Relaxed structures: YSc3InN5

In YSc3InN5, a fraction x of the In atoms was replaced by Al. Every composition used one cell of 20 atoms with 2 of these sites, and the atoms and the lattice relaxed.

YSc3InN5 (Cm), relaxed in PBEsol (VASP):
{"group": "Cm", "cell": {"a": 5.642, "b": 3.258, "c": 13.27, "beta": 98.14}, "sites": [["In", "2a", 0.002, 0, 0.0063], ["N", "2a", 0.1006, 0, 0.3017], ["N", "2a", 0.2037, 0.5, 0.1111], ["N", "2a", 0.3015, 0, 0.9046], ["N", "2a", 0.3967, 0.5, 0.69], ["N", "2a", 0.4986, 0, 0.4957], ["Sc", "2a", 0.1972, 0, 0.5915], ["Sc", "2a", 0.2992, 0.5, 0.3976], ["Sc", "2a", 0.401, 0, 0.2031], ["Y", "2a", 0.0995, 0.5, 0.7984]]}

YSc3AlN5 (Cm), relaxed in PBEsol (VASP):
{"group": "Cm", "cell": {"a": 5.495, "b": 3.173, "c": 13.0, "beta": 98.09}, "sites": [["Al", "2a", 0.0024, 0, 0.0071], ["N", "2a", 0.0983, 0, 0.2947], ["N", "2a", 0.1983, 0.5, 0.0946], ["N", "2a", 0.3071, 0, 0.9214], ["N", "2a", 0.3985, 0.5, 0.6955], ["N", "2a", 0.4984, 0, 0.4951], ["Sc", "2a", 0.1982, 0, 0.5948], ["Sc", "2a", 0.2982, 0.5, 0.3945], ["Sc", "2a", 0.398, 0, 0.1938], ["Y", "2a", 0.1028, 0.5, 0.8085]]}
